Relaxed structures: MoOs3

Biaxial strain was applied to MoOs3 in the (100) plane. Positive strain is tensile. Indices refer to the conventional cell of the ordered crystal (Pmmn). On the hexagonal axes of the simpler crystal in which Mo and Os aren't told apart, (100) is of the type {0001}. The atoms and the rest of the lattice relaxed, so that the only stress is the imposed one.

MoOs3 (Pmmn), relaxed in rev-vdW-DF2 (VASP):
{"group": "Pmmn", "origin": 2, "cell": {"a": 4.378, "b": 5.522, "c": 4.793}, "sites": [["Mo", "2a", 0.25, 0.25, 0.1631], ["Os", "2b", 0.25, 0.75, 0.1689], ["Os", "4e", 0.25, 0.501, 0.6651]]}

MoOs3 (Pmmn), relaxed in r2SCAN+SOC (our DFT code):
{"group": "Pmmn", "origin": 2, "cell": {"a": 4.364, "b": 5.513, "c": 4.786}, "sites": [["Mo", "2a", 0.25, 0.25, 0.1628], ["Os", "2b", 0.25, 0.75, 0.1697], ["Os", "4e", 0.25, 0.5012, 0.665]]}

MoOs3 (Pmmn), relaxed in HSE12s (our DFT code):
{"group": "Pmmn", "origin": 2, "cell": {"a": 4.325, "b": 5.466, "c": 4.751}, "sites": [["Mo", "2a", 0.25, 0.25, 0.1616], ["Os", "2b", 0.25, 0.75, 0.1696], ["Os", "4e", 0.25, 0.5017, 0.665]]}

MoOs3 (Pmmn), -0.75% biaxial strain in the (100) plane, relaxed in r2SCAN (our DFT code):
{"group": "Pmmn", "origin": 2, "cell": {"a": 4.385, "b": 5.467, "c": 4.747}, "sites": [["Mo", "2a", 0.25, 0.25, 0.1626], ["Os", "2b", 0.25, 0.75, 0.1694], ["Os", "4e", 0.25, 0.5009, 0.6644]]}

MoOs3 (Pmmn), -0.75% biaxial strain in the (100) plane, relaxed in PBEsol (our DFT code):
{"group": "Pmmn", "origin": 2, "cell": {"a": 4.371, "b": 5.446, "c": 4.726}, "sites": [["Mo", "2a", 0.25, 0.25, 0.1631], ["Os", "2b", 0.25, 0.75, 0.1693], ["Os", "4e", 0.25, 0.5008, 0.6649]]}

MoOs3 (Pmmn), -0.75% biaxial strain in the (100) plane, relaxed in r2SCAN+SOC (our DFT code):
{"group": "Pmmn", "origin": 2, "cell": {"a": 4.384, "b": 5.471, "c": 4.75}, "sites": [["Mo", "2a", 0.25, 0.25, 0.1629], ["Os", "2b", 0.25, 0.75, 0.1697], ["Os", "4e", 0.25, 0.5009, 0.6648]]}

MoOs3 (Pmmn), -0.75% biaxial strain in the (100) plane, relaxed in HSE06 (our DFT code):
{"group": "Pmmn", "origin": 2, "cell": {"a": 4.358, "b": 5.441, "c": 4.728}, "sites": [["Mo", "2a", 0.25, 0.25, 0.1624], ["Os", "2b", 0.25, 0.75, 0.17], ["Os", "4e", 0.25, 0.5015, 0.6651]]}

MoOs3 (Pmmn), -0.75% biaxial strain in the (100) plane, relaxed in HSE12s (our DFT code):
{"group": "Pmmn", "origin": 2, "cell": {"a": 4.347, "b": 5.425, "c": 4.716}, "sites": [["Mo", "2a", 0.25, 0.25, 0.1618], ["Os", "2b", 0.25, 0.75, 0.1699], ["Os", "4e", 0.25, 0.5015, 0.6649]]}

MoOs3 (Pmmn), +0.75% biaxial strain in the (100) plane, relaxed in r2SCAN (our DFT code):
{"group": "Pmmn", "origin": 2, "cell": {"a": 4.345, "b": 5.55, "c": 4.819}, "sites": [["Mo", "2a", 0.25, 0.25, 0.1623], ["Os", "2b", 0.25, 0.75, 0.1696], ["Os", "4e", 0.25, 0.5015, 0.6649]]}

MoOs3 (Pmmn), +0.75% biaxial strain in the (100) plane, relaxed in PBEsol (our DFT code):
{"group": "Pmmn", "origin": 2, "cell": {"a": 4.333, "b": 5.528, "c": 4.798}, "sites": [["Mo", "2a", 0.25, 0.25, 0.1629], ["Os", "2b", 0.25, 0.75, 0.1695], ["Os", "4e", 0.25, 0.5013, 0.6652]]}

MoOs3 (Pmmn), +0.75% biaxial strain in the (100) plane, relaxed in r2SCAN+SOC (our DFT code):
{"group": "Pmmn", "origin": 2, "cell": {"a": 4.344, "b": 5.554, "c": 4.821}, "sites": [["Mo", "2a", 0.25, 0.25, 0.1626], ["Os", "2b", 0.25, 0.75, 0.1697], ["Os", "4e", 0.25, 0.5014, 0.6651]]}

MoOs3 (Pmmn), +0.75% biaxial strain in the (100) plane, relaxed in HSE06 (our DFT code):
{"group": "Pmmn", "origin": 2, "cell": {"a": 4.318, "b": 5.523, "c": 4.799}, "sites": [["Mo", "2a", 0.25, 0.25, 0.162], ["Os", "2b", 0.25, 0.75, 0.1693], ["Os", "4e", 0.25, 0.5018, 0.6652]]}

MoOs3 (Pmmn), +0.75% biaxial strain in the (100) plane, relaxed in HSE12s (our DFT code):
{"group": "Pmmn", "origin": 2, "cell": {"a": 4.306, "b": 5.507, "c": 4.787}, "sites": [["Mo", "2a", 0.25, 0.25, 0.1613], ["Os", "2b", 0.25, 0.75, 0.1693], ["Os", "4e", 0.25, 0.5019, 0.6649]]}

MoOs3 (Pmmn), +1.5% biaxial strain in the (100) plane, relaxed in r2SCAN (our DFT code):
{"group": "Pmmn", "origin": 2, "cell": {"a": 4.324, "b": 5.591, "c": 4.855}, "sites": [["Mo", "2a", 0.25, 0.25, 0.1621], ["Os", "2b", 0.25, 0.75, 0.1696], ["Os", "4e", 0.25, 0.5018, 0.6651]]}

MoOs3 (Pmmn), +1.5% biaxial strain in the (100) plane, relaxed in PBEsol (our DFT code):
{"group": "Pmmn", "origin": 2, "cell": {"a": 4.312, "b": 5.569, "c": 4.834}, "sites": [["Mo", "2a", 0.25, 0.25, 0.1627], ["Os", "2b", 0.25, 0.75, 0.1696], ["Os", "4e", 0.25, 0.5016, 0.6654]]}

MoOs3 (Pmmn), +1.5% biaxial strain in the (100) plane, relaxed in rev-vdW-DF2 (VASP):
{"group": "Pmmn", "origin": 2, "cell": {"a": 4.336, "b": 5.605, "c": 4.865}, "sites": [["Mo", "2a", 0.25, 0.25, 0.1627], ["Os", "2b", 0.25, 0.75, 0.169], ["Os", "4e", 0.25, 0.5016, 0.6656]]}

MoOs3 (Pmmn), +1.5% biaxial strain in the (100) plane, relaxed in r2SCAN+SOC (our DFT code):
{"group": "Pmmn", "origin": 2, "cell": {"a": 4.324, "b": 5.595, "c": 4.857}, "sites": [["Mo", "2a", 0.25, 0.25, 0.1624], ["Os", "2b", 0.25, 0.75, 0.1697], ["Os", "4e", 0.25, 0.5017, 0.6653]]}

MoOs3 (Pmmn), +1.5% biaxial strain in the (100) plane, relaxed in HSE06 (our DFT code):
{"group": "Pmmn", "origin": 2, "cell": {"a": 4.299, "b": 5.564, "c": 4.835}, "sites": [["Mo", "2a", 0.25, 0.25, 0.1616], ["Os", "2b", 0.25, 0.75, 0.169], ["Os", "4e", 0.25, 0.502, 0.6651]]}

MoOs3 (Pmmn), +1.5% biaxial strain in the (100) plane, relaxed in HSE12s (our DFT code):
{"group": "Pmmn", "origin": 2, "cell": {"a": 4.287, "b": 5.548, "c": 4.823}, "sites": [["Mo", "2a", 0.25, 0.25, 0.1608], ["Os", "2b", 0.25, 0.75, 0.1689], ["Os", "4e", 0.25, 0.5021, 0.6648]]}

MoOs3 (Pmmn), +1.5% biaxial strain in the (100) plane, other dimensions held, relaxed in r2SCAN (our DFT code):
{"group": "Pmmn", "origin": 2, "cell": {"a": 4.366, "b": 5.591, "c": 4.855}, "sites": [["Mo", "2a", 0.25, 0.25, 0.1622], ["Os", "2b", 0.25, 0.75, 0.1698], ["Os", "4e", 0.25, 0.5016, 0.6648]]}

MoOs3 (Pmmn), +1.5% biaxial strain in the (100) plane, other dimensions held, relaxed in PBEsol (our DFT code):
{"group": "Pmmn", "origin": 2, "cell": {"a": 4.353, "b": 5.569, "c": 4.834}, "sites": [["Mo", "2a", 0.25, 0.25, 0.1627], ["Os", "2b", 0.25, 0.75, 0.1698], ["Os", "4e", 0.25, 0.5014, 0.6651]]}

MoOs3 (Pmmn), +1.5% biaxial strain in the (100) plane, other dimensions held, relaxed in r2SCAN+SOC (our DFT code):
{"group": "Pmmn", "origin": 2, "cell": {"a": 4.364, "b": 5.595, "c": 4.857}, "sites": [["Mo", "2a", 0.25, 0.25, 0.1624], ["Os", "2b", 0.25, 0.75, 0.1699], ["Os", "4e", 0.25, 0.5015, 0.665]]}

MoOs3 (Pmmn), +1.5% biaxial strain in the (100) plane, other dimensions held, relaxed in HSE06 (our DFT code):
{"group": "Pmmn", "origin": 2, "cell": {"a": 4.337, "b": 5.564, "c": 4.835}, "sites": [["Mo", "2a", 0.25, 0.25, 0.1617], ["Os", "2b", 0.25, 0.75, 0.1694], ["Os", "4e", 0.25, 0.5019, 0.6651]]}

MoOs3 (Pmmn), +1.5% biaxial strain in the (100) plane, other dimensions held, relaxed in HSE12s (our DFT code):
{"group": "Pmmn", "origin": 2, "cell": {"a": 4.325, "b": 5.548, "c": 4.823}, "sites": [["Mo", "2a", 0.25, 0.25, 0.161], ["Os", "2b", 0.25, 0.75, 0.1693], ["Os", "4e", 0.25, 0.502, 0.6648]]}
